Relaxed structures: Pb2Cd3S4Se

In Pb2Cd3S4Se, every Cd atom was replaced by Mg, Zn or Hg. Each began in the structure of Pb2Cd3S4Se, and the atoms and the lattice relaxed within its symmetry.

Pb2Cd3S4Se (R3m), unstable to distortion according to a learned potential, relaxed in PBEsol (VASP):
{"group": "R3m", "cell": {"a": 4.206, "c": 56.532}, "sites": [["Cd", "3a", 0, 0, 0.1988], ["Cd", "3a", 0, 0, 0.5902], ["Cd", "3a", 0, 0, 0.8073], ["Pb", "3a", 0, 0, 0.4051], ["Pb", "3a", 0, 0, 0.9954], ["S", "3a", 0, 0, 0.1533], ["S", "3a", 0, 0, 0.3526], ["S", "3a", 0, 0, 0.5449], ["S", "3a", 0, 0, 0.7618], ["Se", "3a", 0, 0, 0.9406]]}

Pb2Mg3S4Se (R3m), unstable to distortion according to a learned potential, relaxed in PBEsol (VASP):
{"group": "R3m", "cell": {"a": 4.116, "c": 55.709}, "sites": [["Mg", "3a", 0, 0, 0.1909], ["Mg", "3a", 0, 0, 0.4113], ["Mg", "3a", 0, 0, 0.8012], ["Pb", "3a", 0, 0, 0.006], ["Pb", "3a", 0, 0, 0.5939], ["S", "3a", 0, 0, 0.2356], ["S", "3a", 0, 0, 0.4559], ["S", "3a", 0, 0, 0.6473], ["S", "3a", 0, 0, 0.8459], ["Se", "3a", 0, 0, 0.0618]]}

Pb2Zn3S4Se (R3m), unstable to distortion according to a learned potential, relaxed in r2SCAN (VASP):
{"group": "R3m", "cell": {"a": 3.946, "c": 56.096}, "sites": [["Pb", "3a", 0, 0, 0.0077], ["Pb", "3a", 0, 0, 0.5918], ["S", "3a", 0, 0, 0.2316], ["S", "3a", 0, 0, 0.457], ["S", "3a", 0, 0, 0.6473], ["S", "3a", 0, 0, 0.8445], ["Se", "3a", 0, 0, 0.066], ["Zn", "3a", 0, 0, 0.1885], ["Zn", "3a", 0, 0, 0.4141], ["Zn", "3a", 0, 0, 0.8014]]}

Pb2Zn3S4Se (R3m), unstable to distortion according to a learned potential, relaxed in PBEsol (VASP):
{"group": "R3m", "cell": {"a": 3.919, "c": 55.443}, "sites": [["Pb", "3a", 0, 0, 0.0078], ["Pb", "3a", 0, 0, 0.5926], ["S", "3a", 0, 0, 0.2319], ["S", "3a", 0, 0, 0.4567], ["S", "3a", 0, 0, 0.6471], ["S", "3a", 0, 0, 0.8445], ["Se", "3a", 0, 0, 0.0653], ["Zn", "3a", 0, 0, 0.189], ["Zn", "3a", 0, 0, 0.4139], ["Zn", "3a", 0, 0, 0.8014]]}

Pb2Hg3S4Se (R3m), unstable to distortion according to a learned potential, relaxed in PBEsol (VASP):
{"group": "R3m", "cell": {"a": 4.231, "c": 57.028}, "sites": [["Hg", "3a", 0, 0, 0.1991], ["Hg", "3a", 0, 0, 0.5903], ["Hg", "3a", 0, 0, 0.8074], ["Pb", "3a", 0, 0, 0.4051], ["Pb", "3a", 0, 0, 0.9959], ["S", "3a", 0, 0, 0.153], ["S", "3a", 0, 0, 0.3525], ["S", "3a", 0, 0, 0.545], ["S", "3a", 0, 0, 0.7611], ["Se", "3a", 0, 0, 0.9407]]}

Pb2Hg3S4Se (R3m), held on the lattice of Pb2Cd3S4Se, relaxed in r2SCAN (VASP):
{"group": "R3m", "cell": {"a": 4.242, "c": 57.14}, "sites": [["Hg", "3a", 0, 0, 0.1924], ["Hg", "3a", 0, 0, 0.4096], ["Hg", "3a", 0, 0, 0.8007], ["Pb", "3a", 0, 0, 0.0043], ["Pb", "3a", 0, 0, 0.5948], ["S", "3a", 0, 0, 0.2387], ["S", "3a", 0, 0, 0.4552], ["S", "3a", 0, 0, 0.6477], ["S", "3a", 0, 0, 0.8471], ["Se", "3a", 0, 0, 0.0594]]}

Pb2Hg3S4Se (R3m), held on the lattice of Pb2Cd3S4Se, relaxed in PBEsol (VASP):
{"group": "R3m", "cell": {"a": 4.206, "c": 56.531}, "sites": [["Hg", "3a", 0, 0, 0.1928], ["Hg", "3a", 0, 0, 0.4096], ["Hg", "3a", 0, 0, 0.8009], ["Pb", "3a", 0, 0, 0.0043], ["Pb", "3a", 0, 0, 0.5951], ["S", "3a", 0, 0, 0.2389], ["S", "3a", 0, 0, 0.4549], ["S", "3a", 0, 0, 0.6474], ["S", "3a", 0, 0, 0.847], ["Se", "3a", 0, 0, 0.059]]}
